Zr4PbSiN2 (P2/m)

This crystal was derived from Ti2GeN (R-3m) by replacing Ge by Pb, then replacing 50% of the Pb by Si in an ordered pattern, then replacing Ti by Zr.

How was it computed?
The geometry is from PBEsol (420 eV cutoff) under symmetry constraints. Values from the hybrid HSE06 and r2SCAN follow a separate relaxation.

Computing times, on virtual CPUs of a shared AMD EPYC server
Method | k-points | One run
PBEsol | 7×11×5 | 56 s on 1 CPU
r2SCAN | 7×11×5 | 53 s on 1 CPU
HSE06 | 6×9×4 | 56 s on 4 CPUs
One run is the wall time to compute the 8-atom cell from scratch, at fixed geometry with those k-points, plus any analysis of its bands, orbitals and charges, which differs between methods.

HSE06 tends to make a metal's bands too wide and its moments too large, so a GGA is often nearer to measurement. The density of states is a broadened average over interpolated bands, and can be 20% or more from the value at the Fermi level itself.

Where are the atoms?
The crystal is monoclinic (P2/m). Its primitive cell in fractional coordinates:
a, b, c = 5.603, 3.259, 7.951 Å; α, β, γ = 90°, 114.28°, 90°
N 0 0.5 0.5
N 0.5 0 0.5
Zr 0.7807 0.5 0.6873
Zr 0.2652 0 0.6611
Zr 0.7348 0 0.3389
Zr 0.2193 0.5 0.3127
Si 0 0 0
Pb 0.5 0.5 0

What is known of its stability?
At 0 K, PBEsol finds it unstable, with imaginary vibration at the zone centre (down to 57i cm⁻¹).

What does the calculation predict?
Property | Method and value
Formation energy (eV/atom) | PBEsol gives −1.112, HSE06 gives −1.057, r2SCAN gives −1.084
Volume per atom (Å³) | PBEsol gives 16.55, HSE06 gives 16.74, r2SCAN gives 16.97
Bulk modulus (GPa) | PBEsol gives 149, HSE06 gives 153, r2SCAN gives 146
Density of states at E_F (states/eV per atom) | PBEsol gives 0.43, HSE06 gives 0.32, r2SCAN gives 0.38
Shear modulus (GPa) | PBEsol gives 56, HSE06 gives 72, r2SCAN gives 64
Debye temperature from elasticity (K) | PBEsol gives 350, HSE06 gives 395, r2SCAN gives 374
Highest phonon at Γ (cm⁻¹) | PBEsol gives 557, HSE06 gives 560, r2SCAN gives 536

It has no band gap in PBEsol, and the states at the Fermi level are mainly Zr d. It has none in HSE06 either. The machine-learned potential PET-OMAD-S has no result, as it relaxes the crystal to another structure.